Trigonal ScGaF6 from first principles

ScGaF6 was derived from GaF3 (R-3c) by replacing 50% of the Ga by Sc in an ordered pattern.

The geometry is from PBE (GPAW, 600 eV cutoff) under symmetry constraints. Single-point runs followed with the hybrid HSE06 (VASP). Values from the machine-learned potential PET-MAD-S 1.6 follow a separate relaxation.

Computing times, on virtual CPUs of a shared server
Method | k-points | One run
PBE (GPAW) | 6×6×6 | 3.3 min on 2 CPUs
SCAN (VASP) | 6×6×6 | not given
HSE06 (VASP) | 4×4×4 | not given
PET-MAD-S 1.6 | n/a | under 1 s on 1 CPU
One run is the wall time to compute the 8-atom cell from scratch, at fixed geometry with those k-points, plus any analysis of its bands, orbitals and charges, which differs between methods.

Property | Method and value
Band gap (eV) | PBE gives 6.15, HSE06 gives 8.78
Formation energy (eV/atom) | PBE gives −3.278, PET-MAD-S 1.6 gives −3.602
Volume per atom (Å³) | PBE gives 14.65, PET-MAD-S 1.6 gives 13.33
Bulk modulus (GPa) | PBE gives 20, PET-MAD-S 1.6 gives 22
Harmonic-mean electron mass (m_e) | PBE gives 0.972
Shear modulus (GPa) | PBE gives 26, PET-MAD-S 1.6 gives 30

In PBE the gap is nearly direct; the valence edge is mainly F p; the conduction edge is mainly Sc d and Ga s. In VASP, PBE gives a harmonic-mean electron mass of 1.070 m_e. Local-orbital LDA in the program CP2K disagrees on the harmonic-mean electron mass, giving 1.618 m_e.

At 0 K, PBE finds no imaginary vibration at the zone centre. Its PBE energy of mixing from GaF3 and ScF3 in the R-3c structure is −6 meV/atom.

The crystal is trigonal (R-3). Its primitive cell in extended XYZ format, in Å:
8
Lattice="2.7194 1.57 4.5742 -2.7194 1.57 4.5742 0 -3.1401 4.5742" pbc="T T T"
F -1.199 -1.143 8.032
F -0.39 1.61 8.032
F -1.589 0.467 5.691
F 0.39 -1.61 5.691
F 1.199 1.143 5.691
F 1.589 -0.467 8.032
Sc 0 0 6.861
Ga 0 0 0

Sc has 6 F at 2.03 Å; Ga has 6 F at 1.93 Å.